Relaxed structures: Cd6SeTe5

In Cd6SeTe5, one Cd atom in 12 (site 4 of 4) was replaced by Al, Cu or Bi. All runs used one cell of 24 atoms, in which the atoms and the lattice relaxed.

Cd6SeTe5 (R3), relaxed in PBEsol (VASP):
{"group": "R3", "cell": {"a": 7.867, "c": 22.325}, "sites": [["Cd", "3a", 0, 0, 0.005], ["Cd", "3a", 0, 0, 0.3366], ["Cd", "3a", 0, 0, 0.6637], ["Cd", "9b", 0.0168, 0.346, 0.8317], ["Se", "3a", 0, 0, 0.1246], ["Te", "3a", 0, 0, 0.4616], ["Te", "3a", 0, 0, 0.7898], ["Te", "9b", 0.0002, 0.3379, 0.6246]]}

Al substituting for Cd (site 4 of 4) in Cd6SeTe5 (R3), 1 in 12, relaxed in r2SCAN (VASP):
24
Lattice="-7.9743 0 0 -3.9871 6.9059 0 3.9871 2.302 -14.9252" pbc="T T T"
Cd -3.987 6.906 -14.872
Cd -3.987 2.302 -14.787
Te 0 4.604 -12.276
Se -3.987 2.302 -12.115
Te -3.987 6.906 -12.065
Cd -1.451 2.312 -11.261
Cd -5.264 4.494 -11.261
Cd -1.26 7.006 -11.261
Te -1.311 2.344 -8.413
Te -5.361 4.598 -8.413
Te -1.302 6.87 -8.413
Cd -3.987 2.302 -7.503
Cd -3.987 6.906 -7.488
Cd -7.974 4.604 -7.283
Te -3.987 2.302 -4.667
Se -7.974 4.604 -4.581
Te -3.987 6.906 -4.617
Cd -1.296 2.395 -3.812
Cd -5.413 4.586 -3.812
Cd -9.24 6.831 -3.812
Te -1.465 2.297 -0.882
Te -5.243 4.489 -0.882
Te -9.24 7.026 -0.882
Al -3.987 2.302 -0.013

Al substituting for Cd (site 4 of 4) in Cd6SeTe5 (R3), 1 in 12, relaxed in PBEsol (VASP):
24
Lattice="-7.9066 0 0 -3.9533 6.8473 0 3.9533 2.2824 -14.7021" pbc="T T T"
Cd -3.953 2.282 -14.571
Cd -3.953 6.847 -14.648
Te 0 4.565 -12.074
Se -3.953 2.282 -11.928
Te -3.953 6.847 -11.871
Cd -1.432 2.298 -11.095
Cd -5.227 4.458 -11.095
Cd -1.247 6.939 -11.095
Te -1.306 2.324 -8.279
Te -5.313 4.554 -8.279
Te -1.287 6.817 -8.279
Cd -3.953 2.282 -7.378
Cd -3.953 6.847 -7.403
Cd -7.907 4.565 -7.191
Te -3.953 2.282 -4.568
Te -3.953 6.847 -4.564
Se -7.907 4.565 -4.514
Cd -1.274 2.368 -3.753
Cd -5.367 4.56 -3.753
Cd -9.172 6.767 -3.753
Te -1.405 2.273 -0.872
Te -5.219 4.494 -0.872
Te -9.189 6.928 -0.872
Al -3.953 2.282 -0.044

Cu substituting for Cd (site 4 of 4) in Cd6SeTe5 (R3), 1 in 12, spin-polarized, relaxed in r2SCAN (VASP):
24
Lattice="-7.8439 0 0 -3.9219 6.793 0 3.9219 2.2643 -14.9834" pbc="T T T"
Cd -3.922 6.793 -14.97
Cd -3.922 2.264 -14.906
Te 0 4.529 -12.422
Se -3.922 2.264 -12.209
Te -3.922 6.793 -12.148
Cd -1.395 2.338 -11.316
Cd -5.249 4.415 -11.316
Cd -1.199 6.832 -11.316
Te -1.3 2.308 -8.471
Te -5.271 4.513 -8.471
Te -1.273 6.765 -8.471
Cd -3.922 2.264 -7.475
Cd -3.922 6.793 -7.527
Cd -7.844 4.529 -7.303
Te -3.922 2.264 -4.669
Te -3.922 6.793 -4.685
Se -7.844 4.529 -4.624
Cd -1.256 2.347 -3.702
Cd -5.326 4.531 -3.702
Cd -9.105 6.707 -3.702
Te -5.147 0.149 -0.875
Te -1.478 2.26 -0.875
Te -5.141 4.383 -0.875
Cu -3.922 2.264 -0.025

Cu substituting for Cd (site 4 of 4) in Cd6SeTe5 (R3), 1 in 12, spin-polarized, relaxed in PBEsol (VASP):
24
Lattice="-7.7642 0 0 -3.8821 6.724 0 3.8821 2.2413 -14.8335" pbc="T T T"
Cd -3.882 2.241 -14.77
Cd -3.882 6.724 -14.826
Te 0 4.483 -12.314
Se -3.882 2.241 -12.091
Te -3.882 6.724 -12.025
Cd -1.379 2.317 -11.211
Cd -5.199 4.371 -11.211
Cd -1.186 6.76 -11.211
Te -1.287 2.287 -8.39
Te -5.22 4.466 -8.39
Te -1.258 6.695 -8.39
Cd -3.882 2.241 -7.39
Cd -3.882 6.724 -7.45
Cd -7.764 4.483 -7.221
Te -3.882 2.241 -4.613
Se -7.764 4.483 -4.574
Te -3.882 6.724 -4.641
Cd -1.241 2.32 -3.653
Cd -5.271 4.489 -3.653
Cd -9.017 6.638 -3.653
Te -5.094 0.149 -0.859
Te -1.464 2.238 -0.859
Te -5.088 4.337 -0.859
Cu -3.882 2.241 -0.04

Bi substituting for Cd (site 4 of 4) in Cd6SeTe5 (R3), 1 in 12, relaxed in r2SCAN (VASP):
24
Lattice="-8.0381 0 0 -4.019 6.9612 0 4.019 2.3204 -15.1023" pbc="T T T"
Bi 0 4.641 -15.086
Cd -4.019 2.32 -14.95
Cd -4.019 6.961 -15.005
Se -4.019 2.32 -12.27
Te -4.019 6.961 -12.192
Te 0 4.641 -12.079
Cd -1.498 2.285 -11.324
Cd -5.249 4.522 -11.324
Cd -1.291 7.115 -11.324
Te -1.375 2.335 -8.476
Te -5.354 4.602 -8.476
Te -1.309 6.985 -8.476
Cd -4.019 6.961 -7.617
Cd -8.038 4.641 -7.507
Cd -4.019 2.32 -7.424
Se -8.038 4.641 -4.8
Te -4.019 6.961 -4.775
Te -4.019 2.32 -4.591
Cd -1.229 2.423 -3.919
Cd -5.503 4.686 -3.919
Cd -9.345 6.814 -3.919
Te -1.114 2.316 -1.034
Te -5.468 4.839 -1.034
Te -9.495 6.768 -1.034

Bi substituting for Cd (site 4 of 4) in Cd6SeTe5 (R3), 1 in 12, relaxed in PBEsol (VASP):
24
Lattice="-7.9709 0 0 -3.9855 6.903 0 3.9855 2.301 -14.9079" pbc="T T T"
Cd -3.985 6.903 -14.786
Cd -3.985 2.301 -14.728
Se -3.985 2.301 -12.085
Te 0 4.602 -11.952
Te -3.985 6.903 -12.006
Cd -1.473 2.281 -11.181
Cd -5.224 4.487 -11.181
Cd -1.274 7.039 -11.181
Te -1.362 2.318 -8.361
Te -5.312 4.564 -8.361
Te -1.297 6.924 -8.361
Cd -3.985 6.903 -7.527
Cd -7.971 4.602 -7.413
Cd -3.985 2.301 -7.329
Se -7.971 4.602 -4.727
Te -3.985 6.903 -4.707
Te -3.985 2.301 -4.515
Cd -1.221 2.399 -3.88
Cd -5.453 4.646 -3.88
Cd -9.268 6.761 -3.88
Te -1.091 2.295 -1.02
Te -5.428 4.811 -1.02
Te -9.423 6.7 -1.02
Bi -3.985 2.301 -0.067
